Relaxed structures: MoMn

In MoMn, every Mn atom was replaced by Fe or Re. Each began in the structure of MoMn, and the atoms and the lattice relaxed within its symmetry.

MoMn (R-3m), spin-polarized, not the ground state, unstable to distortion according to a learned potential, relaxed in PBE (VASP):
{"group": "R-3m", "cell": {"a": 2.774, "c": 12.645}, "sites": [["Mn", "3b", 0, 0, 0.5], ["Mo", "3a", 0, 0, 0]]}

MoFe (R-3m), spin-polarized, not the ground state, unstable to distortion according to a learned potential, relaxed in PBE (VASP):
{"group": "R-3m", "cell": {"a": 2.703, "c": 12.939}, "sites": [["Fe", "3b", 0, 0, 0.5], ["Mo", "3a", 0, 0, 0]]}

MoRe (R-3m), held on the lattice of MoMn, relaxed in PBE (VASP):
{"group": "R-3m", "cell": {"a": 2.774, "c": 12.644}, "sites": [["Mo", "3a", 0, 0, 0], ["Re", "3b", 0, 0, 0.5]]}
